Relaxed structures: CdHgZn2Se4

One point defect at a time was put into CdHgZn2Se4: Zn vacancy; Cd vacancy. The perfect cell has 32 atoms. Its lattice was held, and the atoms relaxed.

CdHgZn2Se4 (Pmm2), relaxed in r2SCAN:
{"group": "Pmm2", "cell": {"a": 4.155, "b": 8.303, "c": 5.978}, "sites": [["Cd", "1c", 0.5, 0, 0.5012], ["Hg", "1d", 0.5, 0.5, 0.4991], ["Se", "1a", 0, 0, 0.7732], ["Se", "1b", 0, 0.5, 0.7777], ["Se", "2h", 0.5, 0.248, 0.2244], ["Zn", "2g", 0, 0.2494, 0.0001]]}

CdHgZn2Se4 (Pmm2), relaxed in PBEsol:
{"group": "Pmm2", "cell": {"a": 4.131, "b": 8.254, "c": 5.922}, "sites": [["Cd", "1c", 0.5, 0, 0.501], ["Hg", "1d", 0.5, 0.5, 0.4993], ["Se", "1a", 0, 0, 0.7726], ["Se", "1b", 0, 0.5, 0.777], ["Se", "2h", 0.5, 0.2482, 0.225], ["Zn", "2g", 0, 0.2493, 0.0001]]}

A neutral Zn vacancy in CdHgZn2Se4 (Pmm2), 32-atom cell, relaxed in r2SCAN:
31
Lattice="0 8.3031 5.9777 0 -8.3031 5.9777 8.3101 0 5.9777" pbc="T T T"
Cd 2.009 0.015 3.059
Se 4.168 -0.015 4.62
Se 0 4.169 4.592
Se 0 -0.038 4.708
Se 0 -4.089 4.784
Zn 0 -6.241 5.934
Zn 0 2.061 5.903
Zn 4.161 -2.082 6.035
Zn 4.164 2.061 5.981
Zn 0 6.221 5.978
Se 2.031 -2.052 7.203
Se 2.072 -6.241 7.335
Se 2.069 2.073 7.317
Se 6.238 2.062 7.335
Se 6.254 -2.077 7.367
Se 2.056 6.227 7.367
Hg 2.112 -4.017 8.883
Cd 2.093 -0.068 8.912
Hg 6.198 4.286 8.883
Hg 6.358 -4.192 9.04
Cd 6.301 0.015 9.037
Hg 1.952 4.111 9.04
Se 4.152 -4.155 10.614
Se 0 -0.024 10.564
Se 4.142 -0.015 10.598
Se 4.158 4.148 10.614
Zn 4.149 -2.082 12.012
Zn 4.146 2.061 11.959
Se 6.279 -2.052 13.181
Se 6.241 2.073 13.295
Cd 6.217 -0.068 14.89

A neutral Zn vacancy in CdHgZn2Se4 (Pmm2), 32-atom cell, relaxed in PBEsol:
31
Lattice="0 8.2543 5.9223 0 -8.2543 5.9223 8.2614 0 5.9223" pbc="T T T"
Cd 1.984 0.016 3.037
Se 0 4.142 4.544
Se 4.142 -0.016 4.57
Se 0 -0.081 4.697
Se 0 -4.025 4.76
Zn 0 2.04 5.842
Zn 0 -6.189 5.869
Zn 4.139 2.05 5.925
Zn 0 6.189 5.922
Zn 4.125 -2.066 5.987
Se 1.98 -2.045 7.112
Se 2.056 -6.205 7.272
Se 6.215 -2.063 7.305
Se 6.205 2.05 7.272
Se 2.055 2.061 7.256
Se 2.047 6.191 7.305
Hg 2.099 -3.995 8.8
Cd 2.082 -0.081 8.821
Hg 6.162 4.26 8.8
Hg 6.323 -4.167 8.961
Cd 6.278 0.016 8.959
Hg 1.939 4.088 8.961
Se 4.127 -4.126 10.509
Se 0 -0.018 10.458
Se 4.119 -0.016 10.492
Se 4.134 4.129 10.509
Zn 4.122 2.05 11.847
Zn 4.136 -2.066 11.909
Se 6.281 -2.045 13.034
Se 6.206 2.061 13.178
Cd 6.18 -0.081 14.743

A neutral Cd vacancy in CdHgZn2Se4 (Pmm2), 32-atom cell, relaxed in r2SCAN:
{"group": "Fmm2", "cell": {"a": 16.606, "b": 16.62, "c": 11.955}, "sites": [["Cd", "4a", 0, 0, 0.1246], ["Cd", "8c", 0, 0.2397, 0.6203], ["Hg", "8b", 0.25, 0.25, 0.1245], ["Hg", "8d", 0.237, 0, 0.6315], ["Se", "8c", 0, 0.1126, 0.4914], ["Se", "8c", 0, 0.1282, 0.9923], ["Se", "8d", 0.1104, 0, 0.7598], ["Se", "8d", 0.1278, 0, 0.2582], ["Se", "16e", 0.1236, 0.2485, 0.7629], ["Se", "16e", 0.2486, 0.1236, 0.4857], ["Zn", "16e", 0.1201, 0.1244, 0.3752], ["Zn", "16e", 0.1239, 0.1213, 0.8749]]}

A neutral Cd vacancy in CdHgZn2Se4 (Pmm2), 32-atom cell, relaxed in PBEsol:
{"group": "Fmm2", "cell": {"a": 16.509, "b": 16.523, "c": 11.845}, "sites": [["Cd", "4a", 0, 0, 0.1248], ["Cd", "8c", 0, 0.2399, 0.6196], ["Hg", "8b", 0.25, 0.25, 0.1244], ["Hg", "8d", 0.2379, 0, 0.632], ["Se", "8c", 0, 0.1105, 0.4944], ["Se", "8c", 0, 0.1281, 0.9921], ["Se", "8d", 0.1086, 0, 0.7566], ["Se", "8d", 0.1278, 0, 0.2587], ["Se", "16e", 0.1234, 0.2486, 0.7627], ["Se", "16e", 0.2486, 0.1235, 0.486], ["Zn", "16e", 0.1195, 0.1247, 0.3761], ["Zn", "16e", 0.1241, 0.1204, 0.874]]}
